Monoclinic Zr2GaSe4 from first principles

Zr2GaSe4 was modelled from Zr2InSe4 (P2/m) by replacing In by Ga.

Method
Structure relaxed by r2SCAN in the program VASP. Relaxed separately: PBEsol (VASP) and the machine-learned potential MACE-MPA-0.

Computing times, on virtual CPUs of a shared Intel Xeon server
Method | k-points | One run
r2SCAN (VASP) | 6×9×4 | 4 min on 4 CPUs
PBEsol (VASP) | 6×9×4 | 2.8 min on 2 CPUs
MGGAC (VASP) | 6×9×4 | 6.2 min on 2 CPUs
MACE-MPA-0 | n/a | under 1 s on 1 CPU
One run is the wall time to compute the 7-atom cell from scratch, at fixed geometry with those k-points, plus any analysis of its bands, orbitals and charges, which differs between methods.

The density of states is a broadened average over interpolated bands, and can be 20% or more from the value at the Fermi level itself.

Structure
The crystal is monoclinic (P2/m). Its primitive cell in POSCAR format:
Zr2GaSe4
1.0
6.5297 0 0.0225
0 3.7655 0
-0.2177 0 7.6152
Se Zr Ga
4 2 1
Direct
0.3275 0 0.2885
0.6725 0 0.7115
0.1728 0.5 0.7141
0.8272 0.5 0.2859
0 0 0.5
0.5 0.5 0.5
0 0 0

Properties
Property | r2SCAN | PBEsol | MACE-MPA-0
Formation energy (eV/atom) | −1.269 | −1.120 | −1.124
Volume per atom (Å³) | 26.75 | 25.24 | 26.00
Bulk modulus (GPa) | n/a | n/a | 21
Density of states at E_F (states/eV per atom) | 0.37 | 0.34 | n/a

It has no band gap in r2SCAN, and the states at the Fermi level are mainly Zr d. The tight-binding model GFN1-xTB has no result, as it relaxes the crystal to another structure.

Stability
At 0 K, MACE-MPA-0 finds it unstable, with imaginary vibration at the zone centre (down to 40i cm⁻¹).